Relaxed structures: Sr2ZrTiO6

The Ti and Zr atoms of Sr2ZrTiO6 were arranged in different patterns on the sites that they share. All patterns used one cell of 20 atoms with 4 of these sites, and the atoms and the lattice relaxed.

Sr2ZrTiO6 (P4/mbm), relaxed in PBEsol (VASP):
{"group": "P4/mbm", "cell": {"a": 5.617, "c": 8.071}, "sites": [["O", "4e", 0, 0, 0.2601], ["O", "4g", 0.1813, 0.6813, 0], ["O", "4h", 0.2374, 0.2626, 0.5], ["Sr", "4f", 0, 0.5, 0.2656], ["Ti", "2b", 0, 0, 0.5], ["Zr", "2a", 0, 0, 0]]}
